Relaxed structures: IrNi5

Hydrostatic pressure was applied to IrNi5. The atoms and the lattice relaxed at each pressure.

IrNi5 (P-62m), spin-polarized, relaxed in HSEsol (doubtful):
{"group": "P-62m", "cell": {"a": 4.367, "c": 4.138}, "sites": [["Ir", "1a", 0, 0, 0], ["Ni", "2c", "1/3", "2/3", 0], ["Ni", "3g", 0, 0.3378, 0.5]]}

IrNi5 (P-62m), spin-polarized, relaxed in HSE06 (doubtful):
{"group": "P-62m", "cell": {"a": 4.423, "c": 4.251}, "sites": [["Ir", "1a", 0, 0, 0], ["Ni", "2c", "1/3", "2/3", 0], ["Ni", "3g", 0, 0.3304, 0.5]]}

IrNi5 (P-62m), at 4 GPa, spin-polarized, relaxed in PBEsol:
{"group": "P-62m", "cell": {"a": 4.311, "c": 4.084}, "sites": [["Ir", "1a", 0, 0, 0], ["Ni", "2c", "1/3", "2/3", 0], ["Ni", "3g", 0, 0.3367, 0.5]]}

IrNi5 (P-62m), at 4 GPa, spin-polarized, relaxed in r2SCAN:
{"group": "P-62m", "cell": {"a": 4.332, "c": 4.094}, "sites": [["Ir", "1a", 0, 0, 0], ["Ni", "2c", "1/3", "2/3", 0], ["Ni", "3g", 0, 0.3403, 0.5]]}

IrNi5 (P-62m), at 4 GPa, spin-polarized, relaxed in HSEsol (doubtful):
{"group": "P-62m", "cell": {"a": 4.339, "c": 4.105}, "sites": [["Ir", "1a", 0, 0, 0], ["Ni", "2c", "1/3", "2/3", 0], ["Ni", "3g", 0, 0.3395, 0.5]]}

IrNi5 (P-62m), at 4 GPa, spin-polarized, relaxed in HSE06 (doubtful):
{"group": "P-62m", "cell": {"a": 4.39, "c": 4.216}, "sites": [["Ir", "1a", 0, 0, 0], ["Ni", "2c", "1/3", "2/3", 0], ["Ni", "3g", 0, 0.3318, 0.5]]}

IrNi5 (P-62m), at 8 GPa, spin-polarized, relaxed in PBEsol:
{"group": "P-62m", "cell": {"a": 4.29, "c": 4.064}, "sites": [["Ir", "1a", 0, 0, 0], ["Ni", "2c", "1/3", "2/3", 0], ["Ni", "3g", 0, 0.3372, 0.5]]}

IrNi5 (P-62m), at 8 GPa, spin-polarized, relaxed in r2SCAN:
{"group": "P-62m", "cell": {"a": 4.312, "c": 4.072}, "sites": [["Ir", "1a", 0, 0, 0], ["Ni", "2c", "1/3", "2/3", 0], ["Ni", "3g", 0, 0.3408, 0.5]]}

IrNi5 (P-62m), at 8 GPa, spin-polarized, relaxed in HSEsol (doubtful):
{"group": "P-62m", "cell": {"a": 4.314, "c": 4.08}, "sites": [["Ir", "1a", 0, 0, 0], ["Ni", "2c", "1/3", "2/3", 0], ["Ni", "3g", 0, 0.3404, 0.5]]}

IrNi5 (P-62m), at 16 GPa, spin-polarized, relaxed in PBEsol:
{"group": "P-62m", "cell": {"a": 4.252, "c": 4.029}, "sites": [["Ir", "1a", 0, 0, 0], ["Ni", "2c", "1/3", "2/3", 0], ["Ni", "3g", 0, 0.338, 0.5]]}

IrNi5 (P-62m), at 16 GPa, spin-polarized, relaxed in r2SCAN (doubtful):
{"group": "P-62m", "cell": {"a": 4.275, "c": 4.033}, "sites": [["Ir", "1a", 0, 0, 0], ["Ni", "2c", "1/3", "2/3", 0], ["Ni", "3g", 0, 0.3416, 0.5]]}

IrNi5 (P-62m), at 16 GPa, spin-polarized, relaxed in HSE06 (doubtful):
{"group": "P-62m", "cell": {"a": 4.318, "c": 4.082}, "sites": [["Ir", "1a", 0, 0, 0], ["Ni", "2c", "1/3", "2/3", 0], ["Ni", "3g", 0, 0.3402, 0.5]]}
